Relaxed structures: Cs2NaScH6

One point defect at a time was put into Cs2NaScH6: H vacancy; Na-on-Sc antisite. The perfect cell has 40 atoms. Its lattice was held, and the atoms relaxed.

Cs2NaScH6 (Fm-3m), relaxed in HSE06 (our DFT code):
{"group": "Fm-3m", "cell": {"a": 9.018}, "sites": [["Cs", "8c", 0.25, 0.25, 0.25], ["H", "24e", 0, 0, 0.276], ["Na", "4a", 0, 0, 0], ["Sc", "4b", 0, 0, 0.5]]}

Cs2NaScH6 (Fm-3m), relaxed in PBEsol (our DFT code):
{"group": "Fm-3m", "cell": {"a": 8.871}, "sites": [["Cs", "8c", 0.25, 0.25, 0.25], ["H", "24e", 0, 0, 0.2733], ["Na", "4a", 0, 0, 0], ["Sc", "4b", 0, 0, 0.5]]}

Cs2NaScH6 (Fm-3m), relaxed in SCAN+rVV10 (VASP):
{"group": "Fm-3m", "cell": {"a": 8.926}, "sites": [["Cs", "8c", 0.25, 0.25, 0.25], ["H", "24e", 0, 0, 0.2739], ["Na", "4a", 0, 0, 0], ["Sc", "4b", 0, 0, 0.5]]}

A neutral H vacancy in Cs2NaScH6 (Fm-3m), 40-atom cell, spin-polarized, relaxed in HSE06 (our DFT code):
{"group": "P4mm", "cell": {"a": 9.018, "c": 9.018}, "sites": [["Cs", "4d", 0.2486, 0.2486, 0.7505], ["Cs", "4d", 0.2488, 0.2488, 0.25], ["H", "1a", 0, 0, 0.2759], ["H", "1a", 0, 0, 0.7238], ["H", "1b", 0.5, 0.5, 0.7317], ["H", "2c", 0, 0.5, 0.2239], ["H", "2c", 0, 0.5, 0.7759], ["H", "4e", 0, 0.2239, 0.5002], ["H", "4e", 0, 0.2759, 0.9997], ["H", "4f", 0.2238, 0.5, 0.9993], ["H", "4f", 0.2761, 0.5, 0.4993], ["Na", "1a", 0, 0, 0.0011], ["Na", "1b", 0.5, 0.5, 0.9901], ["Na", "2c", 0, 0.5, 0.4997], ["Sc", "1a", 0, 0, 0.4996], ["Sc", "1b", 0.5, 0.5, 0.5095], ["Sc", "2c", 0, 0.5, 0]]}

A neutral H vacancy in Cs2NaScH6 (Fm-3m), 40-atom cell, spin-polarized, relaxed in PBEsol (our DFT code):
{"group": "P4mm", "cell": {"a": 8.871, "c": 8.871}, "sites": [["Cs", "4d", 0.2472, 0.2472, 0.2506], ["Cs", "4d", 0.2475, 0.2475, 0.7505], ["H", "1a", 0, 0, 0.2719], ["H", "1a", 0, 0, 0.7267], ["H", "1b", 0.5, 0.5, 0.7385], ["H", "2c", 0, 0.5, 0.2273], ["H", "2c", 0, 0.5, 0.7729], ["H", "4e", 0, 0.2274, 0.5005], ["H", "4e", 0, 0.2728, 0.9992], ["H", "4f", 0.2275, 0.5, 0.0005], ["H", "4f", 0.2754, 0.5, 0.4942], ["Na", "1a", 0, 0, 0.0003], ["Na", "1b", 0.5, 0.5, 0.9903], ["Na", "2c", 0, 0.5, 0.4993], ["Sc", "1a", 0, 0, 0.4991], ["Sc", "1b", 0.5, 0.5, 0.5186], ["Sc", "2c", 0, 0.5, 0.0003]]}

A neutral H vacancy in Cs2NaScH6 (Fm-3m), 40-atom cell, spin-polarized, relaxed in r2SCAN (our DFT code):
{"group": "P4mm", "cell": {"a": 9.003, "c": 9.003}, "sites": [["Cs", "4d", 0.2486, 0.2486, 0.7503], ["Cs", "4d", 0.2488, 0.2488, 0.2502], ["H", "1a", 0, 0, 0.2752], ["H", "1a", 0, 0, 0.7243], ["H", "1b", 0.5, 0.5, 0.7324], ["H", "2c", 0, 0.5, 0.2244], ["H", "2c", 0, 0.5, 0.7755], ["H", "4e", 0, 0.2245, 0.5002], ["H", "4e", 0, 0.2754, 0.9998], ["H", "4f", 0.2244, 0.5, 0.9992], ["H", "4f", 0.2755, 0.5, 0.4991], ["Na", "1a", 0, 0, 0.0009], ["Na", "1b", 0.5, 0.5, 0.9899], ["Na", "2c", 0, 0.5, 0.4998], ["Sc", "1a", 0, 0, 0.4994], ["Sc", "1b", 0.5, 0.5, 0.5099], ["Sc", "2c", 0, 0.5, 0]]}

A neutral Na-on-Sc antisite in Cs2NaScH6 (Fm-3m), 40-atom cell, spin-polarized, relaxed in HSE06 (our DFT code):
{"group": "Pm-3m", "cell": {"a": 9.018}, "sites": [["Cs", "8g", 0.2489, 0.2489, 0.2489], ["H", "6e", 0, 0, 0.2757], ["H", "6f", 0.2551, 0.5, 0.5], ["H", "12h", 0, 0.2235, 0.5], ["Na", "1a", 0, 0, 0], ["Na", "1b", 0.5, 0.5, 0.5], ["Na", "3c", 0, 0.5, 0.5], ["Sc", "3d", 0, 0, 0.5]]}

A neutral Na-on-Sc antisite in Cs2NaScH6 (Fm-3m), 40-atom cell, spin-polarized, relaxed in PBEsol (our DFT code):
{"group": "Pm-3m", "cell": {"a": 8.871}, "sites": [["Cs", "8g", 0.2496, 0.2496, 0.2496], ["H", "6e", 0, 0, 0.2731], ["H", "6f", 0.2525, 0.5, 0.5], ["H", "12h", 0, 0.2262, 0.5], ["Na", "1a", 0, 0, 0], ["Na", "1b", 0.5, 0.5, 0.5], ["Na", "3c", 0, 0.5, 0.5], ["Sc", "3d", 0, 0, 0.5]]}

A neutral Na-on-Sc antisite in Cs2NaScH6 (Fm-3m), 40-atom cell, spin-polarized, relaxed in r2SCAN (our DFT code):
{"group": "Pm-3m", "cell": {"a": 9.003}, "sites": [["Cs", "8g", 0.2493, 0.2493, 0.2493], ["H", "6e", 0, 0, 0.2754], ["H", "6f", 0.2531, 0.5, 0.5], ["H", "12h", 0, 0.2239, 0.5], ["Na", "1a", 0, 0, 0], ["Na", "1b", 0.5, 0.5, 0.5], ["Na", "3c", 0, 0.5, 0.5], ["Sc", "3d", 0, 0, 0.5]]}

A neutral Na-on-Sc antisite in Cs2NaScH6 (Fm-3m), 40-atom cell, spin-polarized, relaxed in SCAN+rVV10 (VASP):
{"group": "Pm-3m", "cell": {"a": 8.926}, "sites": [["Cs", "8g", 0.2497, 0.2497, 0.2497], ["H", "6e", 0, 0, 0.2738], ["H", "6f", 0.2525, 0.5, 0.5], ["H", "12h", 0, 0.2256, 0.5], ["Na", "1a", 0, 0, 0], ["Na", "1b", 0.5, 0.5, 0.5], ["Na", "3c", 0, 0.5, 0.5], ["Sc", "3d", 0, 0, 0.5]]}
